Crystal record: Sn3SiSe8 (Pmmm)

Sn3SiSe8 was modelled from Sn3SiO8 (Pmmm; itself made from SnO2 by substitution) by replacing O by Se.

We optimised the atoms and lattice with plane-wave PBE, keeping the symmetry. We then ran r2SCAN on the result.

Computing times, on virtual CPUs of a shared Intel Xeon (Granite Rapids) server
Method | k-points | One run
PBE | 9×4×4 | 3.5 min on 2 CPUs
r2SCAN | 9×4×4 | 3.3 min on 2 CPUs
HSE06 | 5×2×2 | 6.3 min on 8 CPUs
One run is the wall time to compute the 12-atom cell from scratch, at fixed geometry with those k-points, plus any analysis of its bands, orbitals and charges, which differs between methods.

A machine-learned potential finds that this structure, once disturbed, distorts and gains at least 194 meV per atom. The density of states is a broadened average over interpolated bands, and can be 20% or more from the value at the Fermi level itself.

{"space_group": "Pmmm (No. 47)", "abc_angstrom": [3.919, 9.079, 9.179], "angles": [90, 90, 90], "sites": [["Se", "2t", 0.5, 0.5, 0.3043], ["Se", "2m", 0, 0.2925, 0], ["Se", "2s", 0.5, 0, 0.1748], ["Se", "2n", 0, 0.195, 0.5], ["Si", "1a", 0, 0, 0], ["Sn", "1f", 0.5, 0.5, 0], ["Sn", "1d", 0.5, 0, 0.5], ["Sn", "1g", 0, 0.5, 0.5]]}

Method | Formation energy (eV/atom) | Volume per atom (Å³) | Density of states within 0.4 eV of E_F (states/eV per atom)
PBE | −0.088 | 27.22 | 0.39
r2SCAN | n/a | n/a | 0.29

It has no band gap in PBE, and the states at the Fermi level are mainly Se p. The machine-learned potential SevenNet-0 has no result, as it relaxes the crystal to another structure.